Crystal record: LaRhNiGa2 (P4/nmm)

The starting structure is a calculated one from the Open Quantum Materials Database.

Structure relaxed by r2SCAN in our DFT code. Also run on that structure: the hybrid HSE06 (our DFT code). Relaxed separately: PBEsol (our DFT code) and the machine-learned potential MACE-MPA-0.

Computing times, on virtual CPUs of a shared AMD EPYC server
Method | k-points | One run
r2SCAN (our DFT code) | 7×7×3 | 48 s on 1 CPU
r2SCAN (VASP) | 7×7×3 | not given
PBEsol (our DFT code) | 7×7×3 | 18 s on 1 CPU
r2SCAN+rVV10 (our DFT code) | 7×7×3 | 31 s on 1 CPU
HSE06 (our DFT code) | 7×7×3 | 46 s on 6 CPUs
HISS (our DFT code) | 7×7×3 | 46 s on 6 CPUs
MACE-MPA-0 | n/a | under 1 s on 1 CPU
PBEsol+DMFT (w2dynamics) | 8×8×4 | not given
One run is the wall time to compute the 10-atom cell from scratch, at fixed geometry with those k-points, plus any analysis of its bands, orbitals and charges, which differs between methods. DMFT's k-points and times are for primitive cells, which can have fewer atoms, and one run covers its bands and all the iterations of its loop.

The properties listed below are for a state with no moment on Ni. HSE06 tends to make a metal's bands too wide and its moments too large, so a GGA is often nearer to measurement. The density of states is a broadened average over interpolated bands, and can be 20% or more from the value at the Fermi level itself.

Property | Method and value
Formation energy (eV/atom) | r2SCAN gives −0.746, PBEsol gives −0.706, MACE-MPA-0 gives −0.723
Volume per atom (Å³) | r2SCAN gives 17.96, PBEsol gives 17.52, MACE-MPA-0 gives 18.35
Bulk modulus (GPa) | PBEsol gives 119, MACE-MPA-0 gives 86
Density of states at E_F (states/eV per atom) | r2SCAN gives 0.52, HSE06 gives 0.41, PBEsol gives 0.59
Shear modulus (GPa) | PBEsol gives 38, MACE-MPA-0 gives 28
Debye temperature from elasticity (K) | PBEsol gives 277, MACE-MPA-0 gives 237
Highest phonon at Γ (cm⁻¹) | PBEsol gives 246, MACE-MPA-0 gives 211

It has no band gap in r2SCAN. It has none in HSE06 or HISS either. Dynamical mean-field theory (PBEsol+DMFT in w2dynamics; U = 8.5 eV and J = 0.93 eV on Ni d; U = 4.5 eV and J = 0.67 eV on Rh d; no 4f states) describes the paramagnet at 600 K. Such results depend on U and J. The paramagnet is a Fermi liquid. It has a mass enhancement of 1.1 and no large unscreened d moment.

At 0 K, PBEsol finds no imaginary vibration at the zone centre.

The crystal is tetragonal (P4/nmm). Its primitive cell in extended XYZ format, in Å:
10
Lattice="4.298 0 0 0 4.298 0 0 0 9.7195" pbc="T T T"
Ni 2.149 0 6.036
Ni 0 2.149 3.684
Ga 0 0 4.86
Ga 2.149 2.149 4.86
Ga 2.149 0 8.45
Ga 0 2.149 1.269
Rh 0 0 0
Rh 2.149 2.149 0
La 2.149 0 2.385
La 0 2.149 7.335